Relaxed structures: LuTaO4

The amount of Re in LuTaO4 was varied, by putting it in place of one Lu atom in cells of 48 and 24 atoms. In each cell the atoms and the lattice relaxed.

Re substituting for Lu in LuTaO4 (C2/c), 12.5% Re, spin-polarized, relaxed in HSE06:
{"group": "C2", "cell": {"a": 15.386, "b": 10.894, "c": 7.572, "beta": 116.5}, "sites": [["Lu", "2b", 0, 0.3233, 0.5], ["Lu", "4c", 0.124, 0.5558, 0.877], ["Lu", "4c", 0.1252, 0.0549, 0.3756], ["Lu", "4c", 0.2491, 0.8218, 0.7494], ["O", "4c", 0.0009, 0.7257, 0.7507], ["O", "4c", 0.0032, 0.2193, 0.2405], ["O", "4c", 0.0225, 0.4798, 0.3177], ["O", "4c", 0.0232, 0.9801, 0.8263], ["O", "4c", 0.1005, 0.8993, 0.5575], ["O", "4c", 0.1025, 0.3954, 0.0588], ["O", "4c", 0.1221, 0.1567, 0.6337], ["O", "4c", 0.1253, 0.6586, 0.6146], ["O", "4c", 0.1284, 0.1537, 0.1156], ["O", "4c", 0.1369, 0.6438, 0.1513], ["O", "4c", 0.141, 0.8872, 0.1897], ["O", "4c", 0.1495, 0.3965, 0.6949], ["O", "4c", 0.2263, 0.9767, 0.9347], ["O", "4c", 0.2288, 0.4739, 0.4457], ["O", "4c", 0.2447, 0.2179, 0.5039], ["O", "4c", 0.2499, 0.7186, 0.0122], ["Re", "2a", 0, 0.8523, 0], ["Ta", "2a", 0, 0.287, 0], ["Ta", "2b", 0, 0.7868, 0.5], ["Ta", "4c", 0.1265, 0.089, 0.875], ["Ta", "4c", 0.1268, 0.5862, 0.378], ["Ta", "4c", 0.2496, 0.7848, 0.2519]]}

Re substituting for Lu in LuTaO4 (C2/c), 12.5% Re, spin-polarized, relaxed in PBEsol:
{"group": "C2", "cell": {"a": 15.343, "b": 10.819, "c": 7.54, "beta": 116.76}, "sites": [["Lu", "2b", 0, 0.3232, 0.5], ["Lu", "4c", 0.124, 0.5557, 0.8774], ["Lu", "4c", 0.1249, 0.0554, 0.3749], ["Lu", "4c", 0.2491, 0.8214, 0.7498], ["O", "4c", 0.0011, 0.7263, 0.7557], ["O", "4c", 0.0035, 0.2183, 0.2424], ["O", "4c", 0.0218, 0.4784, 0.3176], ["O", "4c", 0.0238, 0.9784, 0.8318], ["O", "4c", 0.1004, 0.9017, 0.5568], ["O", "4c", 0.103, 0.3969, 0.0591], ["O", "4c", 0.1216, 0.1588, 0.6302], ["O", "4c", 0.1249, 0.6596, 0.616], ["O", "4c", 0.1291, 0.1544, 0.1176], ["O", "4c", 0.1367, 0.6441, 0.1504], ["O", "4c", 0.1397, 0.8878, 0.1914], ["O", "4c", 0.1489, 0.3993, 0.6943], ["O", "4c", 0.227, 0.9741, 0.9356], ["O", "4c", 0.2296, 0.4711, 0.4467], ["O", "4c", 0.2444, 0.2165, 0.5015], ["O", "4c", 0.2496, 0.7177, 0.0115], ["Re", "2a", 0, 0.8513, 0], ["Ta", "2a", 0, 0.2866, 0], ["Ta", "2b", 0, 0.7866, 0.5], ["Ta", "4c", 0.1269, 0.0893, 0.874], ["Ta", "4c", 0.1272, 0.5855, 0.3787], ["Ta", "4c", 0.2499, 0.2855, 0.7467]]}

Re substituting for Lu in LuTaO4 (C2/c), 12.5% Re, spin-polarized, relaxed in r2SCAN:
{"group": "C2", "cell": {"a": 15.403, "b": 10.868, "c": 7.556, "beta": 116.61}, "sites": [["Lu", "2b", 0, 0.3225, 0.5], ["Lu", "4c", 0.1239, 0.5564, 0.8772], ["Lu", "4c", 0.125, 0.0558, 0.3754], ["Lu", "4c", 0.249, 0.8209, 0.7496], ["O", "4c", 0.0019, 0.7257, 0.7526], ["O", "4c", 0.0041, 0.2194, 0.2413], ["O", "4c", 0.022, 0.4787, 0.3168], ["O", "4c", 0.0232, 0.9791, 0.8263], ["O", "4c", 0.1008, 0.9002, 0.5577], ["O", "4c", 0.1031, 0.3963, 0.0596], ["O", "4c", 0.121, 0.1573, 0.6321], ["O", "4c", 0.1259, 0.6585, 0.6153], ["O", "4c", 0.1295, 0.1535, 0.1166], ["O", "4c", 0.1363, 0.6439, 0.1512], ["O", "4c", 0.1406, 0.8882, 0.1908], ["O", "4c", 0.1489, 0.3979, 0.6939], ["O", "4c", 0.227, 0.9754, 0.9355], ["O", "4c", 0.2296, 0.4725, 0.4464], ["O", "4c", 0.2437, 0.2177, 0.5026], ["O", "4c", 0.249, 0.7186, 0.0119], ["Re", "2a", 0, 0.8517, 0], ["Ta", "2a", 0, 0.2882, 0], ["Ta", "2b", 0, 0.7875, 0.5], ["Ta", "4c", 0.1268, 0.0882, 0.8746], ["Ta", "4c", 0.127, 0.5846, 0.3784], ["Ta", "4c", 0.2498, 0.7861, 0.2527]]}

Re substituting for Lu in LuTaO4 (C2/c), 25% Re, spin-polarized, relaxed in HSE06:
24
Lattice="0.1734 -5.4675 3.7526 0.1734 5.4675 3.7526 -6.8894 0 -0.0502" pbc="T T T"
O -2.564 -0.334 0.86
Ta -4.263 1.072 0.907
O -5.961 -0.334 0.953
O -4.505 -2.247 2.39
O -1.05 3.132 2.599
Lu -2.459 -1.449 2.814
Ta -5.933 -1.075 2.77
O -0.738 0.333 2.85
O -4.188 0.416 2.808
Lu -5.893 4.019 2.753
O -0.412 -2.336 3.017
O -3.847 3.221 3.176
O -6.056 2.165 4.286
O -2.712 -3.174 4.357
O -6.004 -0.475 4.571
Lu -0.644 -3.968 4.685
O -2.175 -0.475 4.748
Ta -0.644 1.028 4.685
Re -4.089 1.816 4.659
O -5.467 -3.174 4.962
O -2.122 2.165 5.033
Ta -2.245 -1.075 6.549
O -0.55 0.333 6.519
O -3.99 0.416 6.511

Re substituting for Lu in LuTaO4 (C2/c), 25% Re, spin-polarized, relaxed in PBEsol:
24
Lattice="0.1603 -5.4312 3.7313 0.1603 5.4312 3.7313 -6.8568 0 -0.0273" pbc="T T T"
O -5.931 -0.314 0.948
O -2.56 -0.314 0.883
Ta -4.245 1.053 0.916
O -4.495 -2.244 2.353
O -1.052 3.078 2.596
Lu -2.452 -1.446 2.803
Ta -5.916 -1.06 2.781
O -0.744 0.313 2.821
Lu -5.879 3.985 2.76
O -4.179 0.416 2.853
O -0.422 -2.354 2.994
O -3.835 3.187 3.21
O -2.717 -3.132 4.335
O -6.024 2.163 4.259
O -5.991 -0.457 4.588
Re -4.085 1.795 4.647
Lu -0.657 -3.941 4.661
O -2.179 -0.457 4.706
Ta -0.657 1.032 4.661
O -5.453 -3.132 4.959
O -2.146 2.163 5.035
O -3.992 0.416 6.441
Ta -2.254 -1.06 6.513
O -0.569 0.313 6.501

Re substituting for Lu in LuTaO4 (C2/c), 25% Re, spin-polarized, relaxed in r2SCAN:
24
Lattice="0.1669 -5.4557 3.7478 0.1669 5.4557 3.7478 -6.8865 0 -0.0383" pbc="T T T"
O -2.557 -0.333 0.866
Ta -4.262 1.073 0.913
O -5.967 -0.333 0.96
O -4.506 -2.251 2.394
O -1.047 3.109 2.598
Lu -2.463 -1.44 2.815
Ta -5.939 -1.081 2.78
O -0.754 0.33 2.846
O -4.18 0.414 2.821
Lu -5.894 4.016 2.759
O -0.424 -2.347 3.014
O -3.852 3.204 3.18
O -6.056 2.174 4.28
O -2.715 -3.159 4.354
O -6.001 -0.467 4.579
Lu -0.652 -3.969 4.68
O -2.19 -0.467 4.743
Ta -0.652 1.039 4.68
Re -4.095 1.807 4.661
O -5.476 -3.159 4.968
O -2.135 2.174 5.042
Ta -2.252 -1.081 6.542
O -0.551 0.33 6.514
O -4.011 0.414 6.501
